Relaxed structures: CrCo2

Films of CrCo2 with (010) faces were cut to different thicknesses. Each has the bulk's composition, and bare surfaces. Indices refer to the conventional cell of the ordered crystal (Cmcm). On the hexagonal axes of the simpler crystal in which Cr and Co aren't told apart, (010) is of the type {10-10}. The in-plane lattice was held at the bulk's, and all atoms relaxed.

The (010) surface of CrCo2 (Cmcm), 6.4 Å film, spin-polarized, relaxed in PBEsol:
6
Lattice="3.9169 0 0 0 2.4525 0 0 0 17.955" pbc="T T F"
Co 2.938 1.226 6.535
Cr 0.979 0 7.218
Co 2.938 0 8.596
Co 0.979 1.226 9.359
Cr 2.938 1.226 10.737
Co 0.979 0 11.42

The (010) surface of CrCo2 (Cmcm), 12.8 Å film, spin-polarized, relaxed in PBEsol:
12
Lattice="3.9169 0 0 0 2.4525 0 0 0 24.3365" pbc="T T F"
Co 2.938 1.226 6.524
Cr 0.979 0 7.224
Co 2.938 0 8.586
Co 0.979 1.226 9.328
Cr 2.938 1.226 10.751
Co 0.979 0 11.456
Co 2.938 0 12.881
Cr 0.979 1.226 13.585
Co 2.938 1.226 15.009
Co 0.979 0 15.75
Cr 2.938 0 17.113
Co 0.979 1.226 17.812

The (010) surface of CrCo2 (Cmcm), 19.1 Å film, spin-polarized, relaxed in PBEsol:
18
Lattice="3.9169 0 0 0 2.4525 0 0 0 30.7179" pbc="T T F"
Co 2.938 1.226 6.526
Cr 0.979 0 7.225
Co 2.938 0 8.588
Co 0.979 1.226 9.329
Cr 2.938 1.226 10.754
Co 0.979 0 11.455
Co 2.938 0 12.88
Cr 0.979 1.226 13.592
Co 2.938 1.226 15.01
Co 0.979 0 15.708
Cr 2.938 0 17.126
Co 0.979 1.226 17.838
Co 2.938 1.226 19.263
Cr 0.979 0 19.964
Co 2.938 0 21.389
Co 0.979 1.226 22.13
Cr 2.938 1.226 23.493
Co 0.979 0 24.192
